Relaxed structures: Sn3N4

Shear strain was applied to Sn3N4 between [110] and [001]. The strain is the decrease of the right angle between them, in hundredths of a radian. Only the atoms relaxed in the strained cells.

Sn3N4 (Fd-3m), +1.8% shear strain between [110] and [001], relaxed in PBE (VASP):
{"group": "C2/m", "cell": {"a": 11.101, "b": 6.464, "c": 6.464, "beta": 124.58}, "sites": [["N", "4i", 0.2408, 0, 0.2589], ["N", "4i", 0.241, 0, 0.7227], ["N", "8j", 0.0091, 0.2319, 0.2587], ["Sn", "2a", 0, 0, 0], ["Sn", "2c", 0, 0, 0.5], ["Sn", "4f", 0.25, 0.25, 0.5], ["Sn", "4i", 0.125, 0.5, 0.8765]]}

Sn3N4 (Fd-3m), +3.6% shear strain between [110] and [001], relaxed in PBE (VASP):
{"group": "C2/m", "cell": {"a": 11.006, "b": 6.464, "c": 6.465, "beta": 123.88}, "sites": [["N", "4i", 0.2408, 0, 0.2587], ["N", "4i", 0.2411, 0, 0.7225], ["N", "8j", 0.009, 0.2319, 0.2583], ["Sn", "2a", 0, 0, 0], ["Sn", "2c", 0, 0, 0.5], ["Sn", "4f", 0.25, 0.25, 0.5], ["Sn", "4i", 0.1249, 0.5, 0.878]]}

Sn3N4 (Fd-3m), +5.4% shear strain between [110] and [001], relaxed in PBE (VASP):
{"group": "C2/m", "cell": {"a": 10.912, "b": 6.464, "c": 6.466, "beta": 123.19}, "sites": [["N", "4i", 0.2407, 0, 0.2586], ["N", "4i", 0.2411, 0, 0.7222], ["N", "8j", 0.0089, 0.2319, 0.2579], ["Sn", "2a", 0, 0, 0], ["Sn", "2c", 0, 0, 0.5], ["Sn", "4f", 0.25, 0.25, 0.5], ["Sn", "4i", 0.1248, 0.5, 0.8795]]}
